Relaxed structures: Ti3ZnAl2

In Ti3ZnAl2, one Al atom in 18 was replaced by Si or Pb. All runs used one cell of 54 atoms, in which the atoms and the lattice relaxed.

Ti3ZnAl2 (P4/mmm), relaxed in r2SCAN+rVV10:
{"group": "P4/mmm", "cell": {"a": 2.789, "c": 12.057}, "sites": [["Al", "2h", 0.5, 0.5, 0.1698], ["Ti", "1a", 0, 0, 0], ["Ti", "2g", 0, 0, 0.3376], ["Zn", "1d", 0.5, 0.5, 0.5]]}

Ti3ZnAl2 (P4/mmm), relaxed in HSE06:
{"group": "P4/mmm", "cell": {"a": 2.795, "c": 12.14}, "sites": [["Al", "2h", 0.5, 0.5, 0.1688], ["Ti", "1a", 0, 0, 0], ["Ti", "2g", 0, 0, 0.3345], ["Zn", "1d", 0.5, 0.5, 0.5]]}

Si substituting for Al in Ti3ZnAl2 (P4/mmm), 1 in 18, relaxed in r2SCAN:
{"group": "P4mm", "cell": {"a": 8.376, "c": 12.062}, "sites": [["Al", "1a", 0, 0, 0.8307], ["Al", "4d", 0.3328, 0.3328, 0.8311], ["Al", "4d", 0.3341, 0.3341, 0.1697], ["Al", "4e", 0, 0.3329, 0.8312], ["Al", "4e", 0, 0.3343, 0.1696], ["Si", "1a", 0, 0, 0.17], ["Ti", "1b", 0.5, 0.5, 0.3384], ["Ti", "1b", 0.5, 0.5, 0.6624], ["Ti", "1b", 0.5, 0.5, 0.9994], ["Ti", "4d", 0.1647, 0.1647, 0.3339], ["Ti", "4d", 0.165, 0.165, 0.0033], ["Ti", "4d", 0.1666, 0.1666, 0.6625], ["Ti", "4f", 0.1662, 0.5, 0.3366], ["Ti", "4f", 0.1663, 0.5, 0.001], ["Ti", "4f", 0.1665, 0.5, 0.6623], ["Zn", "1a", 0, 0, 0.4997], ["Zn", "4d", 0.3322, 0.3322, 0.4993], ["Zn", "4e", 0, 0.3324, 0.4993]]}

Si substituting for Al in Ti3ZnAl2 (P4/mmm), 1 in 18, relaxed in PBEsol:
{"group": "P4mm", "cell": {"a": 8.318, "c": 11.99}, "sites": [["Al", "1a", 0, 0, 0.8306], ["Al", "4d", 0.3328, 0.3328, 0.8309], ["Al", "4d", 0.3341, 0.3341, 0.1699], ["Al", "4e", 0, 0.3329, 0.8311], ["Al", "4e", 0, 0.334, 0.1698], ["Si", "1a", 0, 0, 0.1703], ["Ti", "1b", 0.5, 0.5, 0.3386], ["Ti", "1b", 0.5, 0.5, 0.6618], ["Ti", "1b", 0.5, 0.5, 0.9996], ["Ti", "4d", 0.1647, 0.1647, 0.3341], ["Ti", "4d", 0.1649, 0.1649, 0.0035], ["Ti", "4d", 0.1666, 0.1666, 0.6621], ["Ti", "4f", 0.1662, 0.5, 0.3368], ["Ti", "4f", 0.1662, 0.5, 0.0012], ["Ti", "4f", 0.1665, 0.5, 0.6619], ["Zn", "1a", 0, 0, 0.4997], ["Zn", "4d", 0.3321, 0.3321, 0.4992], ["Zn", "4e", 0, 0.3323, 0.4993]]}

Si substituting for Al in Ti3ZnAl2 (P4/mmm), 1 in 18, relaxed in HSE06:
{"group": "P4mm", "cell": {"a": 8.363, "c": 12.148}, "sites": [["Al", "1a", 0, 0, 0.8316], ["Al", "4d", 0.3327, 0.3327, 0.832], ["Al", "4d", 0.3341, 0.3341, 0.1688], ["Al", "4e", 0, 0.3328, 0.832], ["Al", "4e", 0, 0.3343, 0.1687], ["Si", "1a", 0, 0, 0.1693], ["Ti", "1b", 0.5, 0.5, 0.3357], ["Ti", "1b", 0.5, 0.5, 0.6655], ["Ti", "1b", 0.5, 0.5, 0.9992], ["Ti", "4d", 0.1647, 0.1647, 0.3309], ["Ti", "4d", 0.1647, 0.1647, 0.0038], ["Ti", "4d", 0.1666, 0.1666, 0.6648], ["Ti", "4f", 0.166, 0.5, 0.0012], ["Ti", "4f", 0.1661, 0.5, 0.3337], ["Ti", "4f", 0.1666, 0.5, 0.665], ["Zn", "1a", 0, 0, 0.4996], ["Zn", "4d", 0.3324, 0.3324, 0.4993], ["Zn", "4e", 0, 0.3327, 0.4994]]}

Pb substituting for Al in Ti3ZnAl2 (P4/mmm), 1 in 18, relaxed in r2SCAN:
{"group": "P4mm", "cell": {"a": 8.423, "c": 12.105}, "sites": [["Al", "1a", 0, 0, 0.8293], ["Al", "4d", 0.333, 0.333, 0.1693], ["Al", "4d", 0.334, 0.334, 0.829], ["Al", "4e", 0, 0.3343, 0.829], ["Al", "4e", 0, 0.3412, 0.1695], ["Pb", "1a", 0, 0, 0.1689], ["Ti", "1b", 0.5, 0.5, 0.3382], ["Ti", "1b", 0.5, 0.5, 0.6642], ["Ti", "1b", 0.5, 0.5, 0.9981], ["Ti", "4d", 0.167, 0.167, 0.6639], ["Ti", "4d", 0.1693, 0.1693, 0.9936], ["Ti", "4d", 0.1693, 0.1693, 0.3436], ["Ti", "4f", 0.1668, 0.5, 0.6628], ["Ti", "4f", 0.1672, 0.5, 0.9978], ["Ti", "4f", 0.1673, 0.5, 0.339], ["Zn", "1a", 0, 0, 0.501], ["Zn", "4d", 0.3345, 0.3345, 0.5013], ["Zn", "4e", 0, 0.3344, 0.5014]]}

Pb substituting for Al in Ti3ZnAl2 (P4/mmm), 1 in 18, relaxed in PBEsol:
{"group": "P4mm", "cell": {"a": 8.365, "c": 12.03}, "sites": [["Al", "1a", 0, 0, 0.8292], ["Al", "4d", 0.333, 0.333, 0.1694], ["Al", "4d", 0.334, 0.334, 0.8288], ["Al", "4e", 0, 0.3343, 0.8289], ["Al", "4e", 0, 0.341, 0.1696], ["Pb", "1a", 0, 0, 0.1689], ["Ti", "1b", 0.5, 0.5, 0.3388], ["Ti", "1b", 0.5, 0.5, 0.6642], ["Ti", "1b", 0.5, 0.5, 0.9977], ["Ti", "4d", 0.167, 0.167, 0.6637], ["Ti", "4d", 0.1694, 0.1694, 0.3437], ["Ti", "4d", 0.1695, 0.1695, 0.9935], ["Ti", "4f", 0.1668, 0.5, 0.6626], ["Ti", "4f", 0.1673, 0.5, 0.9976], ["Ti", "4f", 0.1673, 0.5, 0.3394], ["Zn", "1a", 0, 0, 0.501], ["Zn", "4d", 0.3344, 0.3344, 0.5014], ["Zn", "4e", 0, 0.3343, 0.5015]]}

Pb substituting for Al in Ti3ZnAl2 (P4/mmm), 1 in 18, relaxed in r2SCAN+rVV10:
{"group": "P4mm", "cell": {"a": 8.403, "c": 12.072}, "sites": [["Al", "1a", 0, 0, 0.8292], ["Al", "4d", 0.333, 0.333, 0.1694], ["Al", "4d", 0.334, 0.334, 0.8289], ["Al", "4e", 0, 0.3343, 0.8289], ["Al", "4e", 0, 0.3411, 0.1696], ["Pb", "1a", 0, 0, 0.1691], ["Ti", "1b", 0.5, 0.5, 0.3386], ["Ti", "1b", 0.5, 0.5, 0.6638], ["Ti", "1b", 0.5, 0.5, 0.998], ["Ti", "4d", 0.167, 0.167, 0.6636], ["Ti", "4d", 0.1693, 0.1693, 0.3438], ["Ti", "4d", 0.1693, 0.1693, 0.9937], ["Ti", "4f", 0.1668, 0.5, 0.6624], ["Ti", "4f", 0.1672, 0.5, 0.9978], ["Ti", "4f", 0.1673, 0.5, 0.3393], ["Zn", "1a", 0, 0, 0.501], ["Zn", "4d", 0.3345, 0.3345, 0.5013], ["Zn", "4e", 0, 0.3344, 0.5014]]}

Pb substituting for Al in Ti3ZnAl2 (P4/mmm), 1 in 18, relaxed in HSE06:
{"group": "P4mm", "cell": {"a": 8.406, "c": 12.199}, "sites": [["Al", "1a", 0, 0, 0.8298], ["Al", "4d", 0.3329, 0.3329, 0.1684], ["Al", "4d", 0.3339, 0.3339, 0.8299], ["Al", "4e", 0, 0.3344, 0.8297], ["Al", "4e", 0, 0.3408, 0.1687], ["Pb", "1a", 0, 0, 0.1682], ["Ti", "1b", 0.5, 0.5, 0.3353], ["Ti", "1b", 0.5, 0.5, 0.6667], ["Ti", "1b", 0.5, 0.5, 0.9981], ["Ti", "4d", 0.1672, 0.1672, 0.6665], ["Ti", "4d", 0.1688, 0.1688, 0.9932], ["Ti", "4d", 0.1692, 0.1692, 0.3417], ["Ti", "4f", 0.1669, 0.5, 0.9979], ["Ti", "4f", 0.167, 0.5, 0.6654], ["Ti", "4f", 0.1673, 0.5, 0.3362], ["Zn", "1a", 0, 0, 0.501], ["Zn", "4d", 0.3345, 0.3345, 0.5012], ["Zn", "4e", 0, 0.3348, 0.5014]]}
